Relaxed structures: Pb6SSeTe4

One point defect at a time was put into Pb6SSeTe4: Te vacancy (site 3 of 4); Pb-on-Te antisite (site 4 of 4); S interstitial. The perfect cell has 36 atoms. Its lattice was held, and the atoms relaxed.

Pb6SSeTe4 (P1), relaxed in PBEsol:
36
Lattice="-2.0421 4.4553 8.6662 -7.6569 2.2276 -8.666 -9.699 -6.6829 0.0002" pbc="T T T"
Te -11.22 0 -7.238
Pb -8.154 -0.006 -6.263
Te -14.705 -2.227 -5.783
Pb -11.541 -2.228 -5.008
S -8.635 2.228 -4.356
Pb -15.472 -0.004 -3.544
Pb -5.773 2.224 -3.544
Te -12.303 -4.456 -2.925
Te -12.303 0 -2.925
Pb -9.115 0.002 -2.235
Pb -9.115 4.458 -2.235
Se -15.886 -2.227 -1.49
Se -6.187 0.001 -1.49
Pb -12.852 -2.228 -0.758
Pb -3.153 -0.001 -0.759
Pb -12.852 2.227 -0.758
Te -9.764 -2.226 -0.024
Te -0.065 0.001 -0.024
Te -9.764 2.229 -0.024
Pb -6.65 -2.223 0.63
Pb -16.349 0.004 0.63
Pb -6.65 2.232 0.63
Te -13.262 0 1.428
Te -3.563 2.228 1.428
Pb -10.196 -4.461 2.403
Pb -10.196 -0.006 2.403
Te -7.048 0.001 2.883
Te -7.048 4.456 2.883
Pb -13.583 -2.228 3.659
Pb -3.884 0 3.658
S -10.677 -2.227 4.31
S -10.677 2.228 4.31
Pb -7.815 2.224 5.122
Te -4.646 2.227 5.741
Pb -11.157 0.002 6.432
Se -8.229 0.001 7.176

A neutral Te vacancy (site 3 of 4) in Pb6SSeTe4 (P1), 36-atom cell, relaxed in PBEsol:
35
Lattice="-2.0421 4.4553 8.6662 -7.6569 2.2276 -8.666 -9.699 -6.6829 0.0002" pbc="T T T"
Te -11.214 0.004 -7.231
Pb -8.169 -0.008 -6.302
Pb -11.383 -2.22 -4.95
S -8.648 -2.197 -4.333
S -8.665 2.289 -4.287
Pb -5.827 2.545 -3.784
Pb -15.525 -0.298 -3.685
Te -12.334 -4.412 -2.924
Te -12.324 -0.008 -2.928
Pb -9.133 -0.02 -2.213
Pb -9.183 4.429 -2.173
Se -6.186 -0.007 -1.475
Se -15.894 -2.166 -1.416
Pb -3.193 0.036 -0.759
Pb -12.877 2.196 -0.769
Pb -12.837 -2.225 -0.736
Te -9.754 -2.23 -0.006
Te -0.081 0.053 0.033
Te -9.756 2.236 0.035
Pb -6.601 -2.156 0.387
Pb -16.372 -0.057 0.549
Pb -6.594 2.177 0.686
Te -13.271 0.03 1.469
Te -3.46 2.246 1.474
Pb -10.206 -0.094 2.364
Pb -10.043 -4.504 2.6
Te -7.057 -0.052 2.893
Te -7.069 4.539 2.913
Pb -3.935 -0.003 3.641
Pb -13.64 -2.228 3.658
S -10.693 -2.228 4.352
Pb -7.787 2.168 5.072
Te -4.641 2.246 5.774
Pb -11.162 -0.049 6.416
Se -8.221 -0.031 7.105

A neutral Te vacancy (site 3 of 4) in Pb6SSeTe4 (P1), 36-atom cell, relaxed in r2SCAN:
35
Lattice="-2.1042 4.5099 8.8539 -7.7406 2.2549 -8.8186 -9.8448 -6.7648 0.0353" pbc="T T T"
Te -11.34 0.054 -7.342
Pb -8.28 -0.115 -6.442
Pb -11.503 -2.24 -5.003
S -8.786 -2.108 -4.401
S -8.76 2.418 -4.319
Pb -15.769 -0.464 -3.784
Pb -5.965 2.615 -3.835
Te -12.437 -4.432 -2.939
Te -12.459 0.025 -2.95
Pb -9.256 -0.085 -2.23
Pb -9.343 4.434 -2.135
Se -16.14 -2.141 -1.419
Se -6.27 -0.093 -1.335
Pb -3.212 0.048 -0.755
Pb -13.071 2.219 -0.754
Pb -13.003 -2.264 -0.72
Te -9.88 -6.669 0.047
Te -9.888 -2.22 -0.013
Te -9.915 2.3 0.066
Pb -6.689 -2.263 0.469
Pb -16.6 -0.11 0.599
Pb -6.701 2.115 0.74
Te -13.445 0.062 1.534
Te -3.584 2.309 1.492
Pb -10.364 -0.225 2.414
Pb -10.216 -4.59 2.759
Te -7.189 0.02 3.014
Te -7.204 4.679 2.959
Pb -13.979 -2.247 3.741
Pb -4.067 -0.003 3.718
S -10.805 -2.234 4.447
Pb -7.9 2.166 5.249
Te -4.74 2.317 5.903
Pb -11.336 -0.15 6.602
Se -8.353 0.106 7.31

A neutral Pb-on-Te antisite (site 4 of 4) in Pb6SSeTe4 (P1), 36-atom cell, relaxed in PBEsol:
36
Lattice="-2.0421 4.4553 8.6662 -7.6569 2.2276 -8.666 -9.699 -6.6829 0.0002" pbc="T T T"
Te -11.212 0.024 -7.248
Pb -8.157 0.002 -6.251
Te -14.703 -2.238 -5.801
Pb -11.493 -2.224 -4.992
S -8.637 2.225 -4.354
Pb -15.502 -0.02 -3.561
Pb -5.816 2.21 -3.561
Te -12.322 -4.405 -2.92
Te -12.253 -0.041 -2.924
Pb -9.09 0.012 -2.215
Pb -9.122 4.448 -2.25
Se -15.892 -2.236 -1.489
Se -6.162 0.004 -1.483
Pb -12.897 -2.233 -0.784
Pb -3.131 0.015 -0.747
Pb -12.882 2.202 -0.72
Te -9.767 -2.213 -0.005
Te -0.048 0.011 -0.03
Te -9.759 2.237 -0.023
Pb -6.666 -2.24 0.618
Pb -16.337 -0.013 0.617
Pb -6.66 2.215 0.616
Pb -13.262 -0.003 1.434
Te -3.557 2.213 1.434
Pb -10.188 -4.456 2.409
Pb -10.231 0.01 2.42
Te -7.052 -0.001 2.886
Te -7.055 4.459 2.883
Pb -13.58 -2.209 3.62
Pb -3.931 -0.014 3.633
S -10.642 -2.229 4.338
S -10.653 2.265 4.317
Pb -7.808 2.226 5.12
Te -4.627 2.224 5.753
Pb -11.148 0.001 6.448
Se -8.244 0 7.15

A neutral Pb-on-Te antisite (site 4 of 4) in Pb6SSeTe4 (P1), 36-atom cell, relaxed in r2SCAN:
36
Lattice="-2.1042 4.5099 8.8539 -7.7406 2.2549 -8.8186 -9.8448 -6.7648 0.0353" pbc="T T T"
Te -11.31 0.012 -7.393
Pb -8.278 0.021 -6.282
Te -14.889 -2.263 -5.909
Pb -11.698 -2.244 -5.041
S -8.673 2.264 -4.475
Pb -5.926 2.246 -3.559
Pb -15.769 -0.004 -3.528
Te -12.447 -4.455 -2.953
Te -12.414 -0.03 -2.976
Pb -9.28 4.502 -2.168
Pb -9.269 -4.5 -2.124
Pb -9.251 0.007 -2.145
Se -6.24 -0.008 -1.566
Se -16.087 -2.27 -1.527
Pb -13.098 -2.254 -0.796
Pb -3.17 0.013 -0.738
Pb -13.08 2.238 -0.689
Te -9.869 -2.24 -0.021
Te -9.864 2.26 -0.037
Pb -6.771 -2.253 0.733
Pb -6.761 2.244 0.729
Pb -16.572 -0.012 0.772
Te -3.572 2.256 1.436
Pb -13.449 -0.013 1.51
Pb -10.362 -4.509 2.577
Pb -10.449 0.006 2.587
Te -7.129 -0.006 2.931
Te -7.159 4.496 2.924
Pb -13.858 -2.256 3.744
Pb -4.08 -0.008 3.676
S -10.794 -2.269 4.389
S -10.821 2.292 4.365
Pb -8.015 2.256 5.315
Te -4.705 2.233 5.867
Se -8.354 -0.007 7.276
Te -2.154 4.512 8.762

A neutral S interstitial in Pb6SSeTe4 (P1), 36-atom cell, relaxed in PBEsol:
37
Lattice="-2.0421 4.4553 8.6662 -7.6569 2.2276 -8.666 -9.699 -6.6829 0.0002" pbc="T T T"
Te -11.223 0.002 -7.251
Te -14.715 -2.234 -5.723
S -9.061 2.127 -5.267
Pb -11.563 -2.212 -5.019
Pb -15.443 -0.014 -3.549
Pb -5.439 2.224 -3.518
S -8.244 2.324 -3.385
Te -12.283 0.001 -2.924
Te -12.077 -4.438 -2.85
Pb -9.083 -0.16 -2.247
Pb -9.154 4.727 -2.165
Se -15.877 -2.209 -1.415
Se -6.149 -0.039 -1.427
Pb -12.853 2.216 -0.761
Pb -12.887 -2.202 -0.749
Pb -3.159 0.006 -0.746
Te -9.765 2.096 -0.091
Te -9.774 -2.225 0
Te -9.776 -6.554 0.084
Pb -6.62 -2.246 0.591
Pb -16.367 0.009 0.616
Pb -6.645 2.23 0.57
Te -13.338 -0.001 1.437
Te -3.6 2.249 1.428
Pb -10.138 4.175 2.212
Pb -10.199 -4.291 2.299
Pb -10.3 0.028 2.307
Te -7.253 -0.014 2.852
Te -7.047 4.456 2.917
Pb -4.241 0.003 3.578
Pb -13.599 -2.226 3.66
S -10.662 2.198 4.292
S -10.699 -2.2 4.423
Pb -7.794 2.219 5.106
Te -4.636 2.229 5.766
Pb -11.047 -0.028 6.4
Se -8.153 0.003 7.226

A neutral S interstitial in Pb6SSeTe4 (P1), 36-atom cell, relaxed in r2SCAN:
37
Lattice="-2.1042 4.5099 8.8539 -7.7406 2.2549 -8.8186 -9.8448 -6.7648 0.0353" pbc="T T T"
Te -11.389 0.001 -7.357
Te -14.953 -2.262 -5.754
S -9.176 2.142 -5.298
Pb -11.722 -2.237 -5.077
Pb -15.646 -0.017 -3.619
Pb -5.492 2.247 -3.626
S -8.337 2.364 -3.434
Te -12.255 -4.486 -2.861
Te -12.459 0.01 -2.931
Pb -9.191 -0.136 -2.223
Pb -9.238 4.795 -2.205
Se -6.253 -0.051 -1.383
Se -16.122 -2.212 -1.333
Pb -13.04 -2.221 -0.716
Pb -3.173 -0.001 -0.746
Pb -13.044 2.241 -0.743
Te -9.923 2.113 -0.011
Te -9.906 -6.619 0.086
Te -9.921 -2.238 0.05
Pb -6.711 -2.284 0.581
Pb -6.741 2.261 0.552
Pb -16.582 0.004 0.656
Te -13.541 0.002 1.536
Te -3.682 2.287 1.474
Pb -10.369 -4.405 2.308
Pb -10.438 0.042 2.335
Pb -10.334 4.213 2.324
Te -7.382 -0.009 2.984
Te -7.203 4.513 3.03
Pb -4.308 0.005 3.662
Pb -13.836 -2.26 3.785
S -10.847 2.274 4.409
S -10.897 -2.254 4.611
Pb -7.921 2.242 5.197
Te -4.718 2.257 5.92
Pb -11.241 -0.072 6.544
Se -8.321 0.007 7.439
